Relaxed structures: V3Sn

In V3Sn, one Sn atom in 8 was replaced by As, In or Pb. All runs used one cell of 32 atoms, in which the atoms and the lattice relaxed.

V3Sn (P4/mmm), relaxed in r2SCAN:
{"group": "P4/mmm", "cell": {"a": 4.137, "c": 3.52}, "sites": [["Sn", "1c", 0.5, 0.5, 0], ["V", "1a", 0, 0, 0], ["V", "2e", 0, 0.5, 0.5]]}

V3Sn (P4/mmm), relaxed in PBEsol:
{"group": "P4/mmm", "cell": {"a": 4.136, "c": 3.444}, "sites": [["Sn", "1c", 0.5, 0.5, 0], ["V", "1a", 0, 0, 0], ["V", "2e", 0, 0.5, 0.5]]}

V3Sn (P4/mmm), relaxed in HSE06:
{"group": "P4/mmm", "cell": {"a": 4.091, "c": 3.547}, "sites": [["Sn", "1c", 0.5, 0.5, 0], ["V", "1a", 0, 0, 0], ["V", "2e", 0, 0.5, 0.5]]}

V3Sn (P4/mmm), relaxed in HSEsol:
{"group": "P4/mmm", "cell": {"a": 4.067, "c": 3.498}, "sites": [["Sn", "1c", 0.5, 0.5, 0], ["V", "1a", 0, 0, 0], ["V", "2e", 0, 0.5, 0.5]]}

As substituting for Sn in V3Sn (P4/mmm), 1 in 8, relaxed in r2SCAN:
{"group": "I4/mmm", "cell": {"a": 8.21, "c": 14.088}, "sites": [["As", "2b", 0, 0, 0.5], ["Sn", "2a", 0, 0, 0], ["Sn", "4c", 0, 0.5, 0], ["Sn", "4d", 0, 0.5, 0.25], ["Sn", "4e", 0, 0, 0.2474], ["V", "8f", 0.25, 0.25, 0.25], ["V", "8h", 0.2479, 0.2479, 0.5], ["V", "16n", 0, 0.2432, 0.3779], ["V", "16n", 0, 0.2512, 0.1237]]}

As substituting for Sn in V3Sn (P4/mmm), 1 in 8, relaxed in PBEsol:
{"group": "I4/mmm", "cell": {"a": 8.221, "c": 13.735}, "sites": [["As", "2b", 0, 0, 0.5], ["Sn", "2a", 0, 0, 0], ["Sn", "4c", 0, 0.5, 0], ["Sn", "4d", 0, 0.5, 0.25], ["Sn", "4e", 0, 0, 0.2478], ["V", "8f", 0.25, 0.25, 0.25], ["V", "8h", 0.2482, 0.2482, 0.5], ["V", "16n", 0, 0.243, 0.3783], ["V", "16n", 0, 0.2507, 0.124]]}

As substituting for Sn in V3Sn (P4/mmm), 1 in 8, relaxed in HSE06:
{"group": "I4/mmm", "cell": {"a": 8.109, "c": 14.241}, "sites": [["As", "2a", 0, 0, 0], ["Sn", "2b", 0, 0, 0.5], ["Sn", "4c", 0, 0.5, 0], ["Sn", "4d", 0, 0.5, 0.25], ["Sn", "4e", 0, 0, 0.2536], ["V", "8f", 0.25, 0.25, 0.25], ["V", "8h", 0.2468, 0.2468, 0], ["V", "16n", 0, 0.2427, 0.1226], ["V", "16n", 0, 0.2525, 0.3768]]}

As substituting for Sn in V3Sn (P4/mmm), 1 in 8, relaxed in HSEsol:
{"group": "I4/mmm", "cell": {"a": 8.061, "c": 14.037}, "sites": [["As", "2b", 0, 0, 0.5], ["Sn", "2a", 0, 0, 0], ["Sn", "4c", 0, 0.5, 0], ["Sn", "4d", 0, 0.5, 0.25], ["Sn", "4e", 0, 0, 0.2466], ["V", "8f", 0.25, 0.25, 0.25], ["V", "8h", 0.2472, 0.2472, 0.5], ["V", "16n", 0, 0.2428, 0.3775], ["V", "16n", 0, 0.2521, 0.1233]]}

In substituting for Sn in V3Sn (P4/mmm), 1 in 8, relaxed in r2SCAN:
{"group": "I4/mmm", "cell": {"a": 8.298, "c": 13.991}, "sites": [["In", "2b", 0, 0, 0.5], ["Sn", "2a", 0, 0, 0], ["Sn", "4c", 0, 0.5, 0], ["Sn", "4d", 0, 0.5, 0.25], ["Sn", "4e", 0, 0, 0.2516], ["V", "8f", 0.25, 0.25, 0.25], ["V", "8h", 0.249, 0.249, 0], ["V", "16n", 0, 0.2493, 0.1256], ["V", "16n", 0, 0.2511, 0.3755]]}

In substituting for Sn in V3Sn (P4/mmm), 1 in 8, relaxed in PBEsol:
{"group": "I4/mmm", "cell": {"a": 8.291, "c": 13.709}, "sites": [["In", "2b", 0, 0, 0.5], ["Sn", "2a", 0, 0, 0], ["Sn", "4c", 0, 0.5, 0], ["Sn", "4d", 0, 0.5, 0.25], ["Sn", "4e", 0, 0, 0.2512], ["V", "8f", 0.25, 0.25, 0.25], ["V", "8h", 0.2494, 0.2494, 0], ["V", "16n", 0, 0.2495, 0.1254], ["V", "16n", 0, 0.2508, 0.3753]]}

In substituting for Sn in V3Sn (P4/mmm), 1 in 8, relaxed in HSE06:
{"group": "I4/mmm", "cell": {"a": 8.209, "c": 14.094}, "sites": [["In", "2b", 0, 0, 0.5], ["Sn", "2a", 0, 0, 0], ["Sn", "4c", 0, 0.5, 0], ["Sn", "4d", 0, 0.5, 0.25], ["Sn", "4e", 0, 0, 0.2534], ["V", "8f", 0.25, 0.25, 0.25], ["V", "8h", 0.2478, 0.2478, 0], ["V", "16n", 0, 0.248, 0.1263], ["V", "16n", 0, 0.2528, 0.376]]}

In substituting for Sn in V3Sn (P4/mmm), 1 in 8, relaxed in HSEsol:
{"group": "I4/mmm", "cell": {"a": 8.16, "c": 13.896}, "sites": [["In", "2b", 0, 0, 0.5], ["Sn", "2a", 0, 0, 0], ["Sn", "4c", 0, 0.5, 0], ["Sn", "4d", 0, 0.5, 0.25], ["Sn", "4e", 0, 0, 0.2531], ["V", "8f", 0.25, 0.25, 0.25], ["V", "8h", 0.2481, 0.2481, 0], ["V", "16n", 0, 0.2483, 0.1262], ["V", "16n", 0, 0.2524, 0.3759]]}

Pb substituting for Sn in V3Sn (P4/mmm), 1 in 8, relaxed in r2SCAN:
{"group": "I4/mmm", "cell": {"a": 8.273, "c": 14.148}, "sites": [["Pb", "2b", 0, 0, 0.5], ["Sn", "2a", 0, 0, 0], ["Sn", "4c", 0, 0.5, 0], ["Sn", "4d", 0, 0.5, 0.25], ["Sn", "4e", 0, 0, 0.2501], ["V", "8f", 0.25, 0.25, 0.25], ["V", "8h", 0.2487, 0.2487, 0], ["V", "16n", 0, 0.2501, 0.1251], ["V", "16n", 0, 0.2517, 0.3739]]}

Pb substituting for Sn in V3Sn (P4/mmm), 1 in 8, relaxed in PBEsol:
{"group": "I4/mmm", "cell": {"a": 8.276, "c": 13.823}, "sites": [["Pb", "2b", 0, 0, 0.5], ["Sn", "2a", 0, 0, 0], ["Sn", "4c", 0, 0.5, 0], ["Sn", "4d", 0, 0.5, 0.25], ["Sn", "4e", 0, 0, 0.2499], ["V", "8f", 0.25, 0.25, 0.25], ["V", "8h", 0.2487, 0.2487, 0], ["V", "16n", 0, 0.2502, 0.125], ["V", "16n", 0, 0.2515, 0.3739]]}

Pb substituting for Sn in V3Sn (P4/mmm), 1 in 8, relaxed in HSE06:
{"group": "I4/mmm", "cell": {"a": 8.186, "c": 14.25}, "sites": [["Pb", "2b", 0, 0, 0.5], ["Sn", "2a", 0, 0, 0], ["Sn", "4c", 0, 0.5, 0], ["Sn", "4d", 0, 0.5, 0.25], ["Sn", "4e", 0, 0, 0.2529], ["V", "8f", 0.25, 0.25, 0.25], ["V", "8h", 0.2469, 0.2469, 0], ["V", "16n", 0, 0.2485, 0.1262], ["V", "16n", 0, 0.2546, 0.3751]]}

Pb substituting for Sn in V3Sn (P4/mmm), 1 in 8, relaxed in HSEsol:
{"group": "I4/mmm", "cell": {"a": 8.135, "c": 14.052}, "sites": [["Pb", "2a", 0, 0, 0], ["Sn", "2b", 0, 0, 0.5], ["Sn", "4c", 0, 0.5, 0], ["Sn", "4d", 0, 0.5, 0.25], ["Sn", "4e", 0, 0, 0.2483], ["V", "8f", 0.25, 0.25, 0.25], ["V", "8h", 0.2479, 0.2479, 0.5], ["V", "16n", 0, 0.2492, 0.3743], ["V", "16n", 0, 0.2532, 0.1254]]}
